Tetragonal CaTaNO2 from first principles

The starting structure is a calculated one from the Open Quantum Materials Database.

How was it computed?
We optimised the atoms and lattice with plane-wave r2SCAN in VASP, keeping the symmetry. We then ran the hybrid HSE06 (VASP) and RPA@r2SCAN (VASP) on the result. For comparison we relaxed it with PBEsol (VASP).

Computing times, on virtual CPUs of a shared Intel Xeon server
Method | k-points | One run
r2SCAN (VASP) | 8×8×8 | not given
r2SCAN (GPAW) | 8×8×8 | 13 min on 8 CPUs
PBEsol (VASP) | 8×8×8 | not given
LAK (VASP) | 8×8×8 | not given
HSE06 (VASP) | 8×8×8 | not given
sX-LDA (VASP) | 3×3×3 | not given
RPA@r2SCAN (VASP) | n/a | not given
One run is the wall time to compute the 10-atom cell from scratch, at fixed geometry with those k-points, plus any analysis of its bands, orbitals and charges, which differs between methods. HSE06 (VASP) takes its exact exchange from every second k-point along each axis. Semilocal runs correct the energies, forces and stresses of sX-LDA (VASP) for a coarse k-mesh, and a single run's time leaves them out. The RPA's time for a cell covers about twenty starts of its program, on the primitive cell and several k-meshes, which count as one run.

The RPA's numerical error is about 5 meV per atom in a crystal with a clear gap and 15 in one without, or at times three times that, so it doesn't resolve smaller differences.

Where are the atoms?
The crystal is tetragonal, I4/mcm (No. 140), with a = 5.469 Å, c = 8.162 Å. Its sites are N 4a (0, 0, 1/4); O 8h (0.322, 0.178, 0); Ca 4b (0, 1/2, 1/4); Ta 4c (0, 0, 0). Ca has 4 N at 2.73 and 4 O at 2.46 Å; Ta has 2 N at 2.04 and 4 O at 2.01 Å.

What does the calculation predict?
Property | r2SCAN | HSE06 | PBEsol | RPA@r2SCAN
Band gap (eV) | 1.53 | 2.30 | 1.11 | n/a
Formation energy (eV/atom) | −2.658 | n/a | −2.485 | −2.539
Volume per atom (Å³) | 12.21 | n/a | 12.06 | n/a
Harmonic-mean electron mass (m_e) | 0.362 | n/a | 0.338 | n/a
Harmonic-mean hole mass (m_e) | 0.39 | n/a | 0.40 | n/a

In r2SCAN the gap is indirect; the valence edge is mainly N p; the conduction edge is mainly Ta d.

What has been measured?
A sample of this composition has been made, with a cell that fits Pnma (quoted by Xu et al., 2020).

What is known of its stability?
At 0 K, the machine-learned potential PET-OMat-S finds it unstable, with imaginary vibration at the zone centre (down to 166i cm⁻¹).